Relaxed structures: PdNi7Ge4

In PdNi7Ge4, every Ni atom was replaced by Ti, V, Co or Ru. Each began in the structure of PdNi7Ge4, and the atoms and the lattice relaxed within its symmetry.

PdNi7Ge4 (P-3m1), unstable to distortion according to a learned potential, relaxed in PBEsol:
{"group": "P-3m1", "cell": {"a": 3.993, "c": 10.272}, "sites": [["Ge", "2d", "1/3", "2/3", 0.1371], ["Ge", "2d", "1/3", "2/3", 0.6233], ["Ni", "1b", 0, 0, 0.5], ["Ni", "2c", 0, 0, 0.2579], ["Ni", "2d", "1/3", "2/3", 0.3808], ["Ni", "2d", "1/3", "2/3", 0.8626], ["Pd", "1a", 0, 0, 0]]}

PdV7Ge4 (P-3m1), held on the lattice of PdNi7Ge4, relaxed in PBEsol:
{"group": "P-3m1", "cell": {"a": 3.993, "c": 10.272}, "sites": [["Ge", "2d", "1/3", "2/3", 0.1069], ["Ge", "2d", "1/3", "2/3", 0.6006], ["Pd", "1a", 0, 0, 0], ["V", "1b", 0, 0, 0.5], ["V", "2c", 0, 0, 0.2571], ["V", "2d", "1/3", "2/3", 0.3457], ["V", "2d", "1/3", "2/3", 0.8405]]}
